Relaxed structures: CuInSe2

In CuInSe2, one In atom in 8 was replaced by Ga, Sn or Pb. All runs used one cell of 32 atoms, in which the atoms and the lattice relaxed.

Pb substituting for In in CuInSe2 (I-42d), 1 in 8, relaxed in PBEsol (VASP):
{"group": "I-4", "cell": {"a": 8.189, "c": 23.345}, "sites": [["Cu", "4e", 0, 0, 0.2465], ["Cu", "4f", 0, 0.5, 0.5018], ["Cu", "8g", 0.247, 0.7508, 0.3739], ["In", "2b", 0, 0, 0.5], ["In", "2c", 0, 0.5, 0.25], ["In", "2d", 0, 0.5, 0.75], ["In", "8g", 0.2439, 0.2484, 0.3737], ["Pb", "2a", 0, 0, 0], ["Se", "8g", 0.0153, 0.764, 0.8138], ["Se", "8g", 0.0164, 0.2851, 0.0668], ["Se", "8g", 0.0166, 0.2649, 0.5631], ["Se", "8g", 0.0182, 0.7709, 0.3096]]}
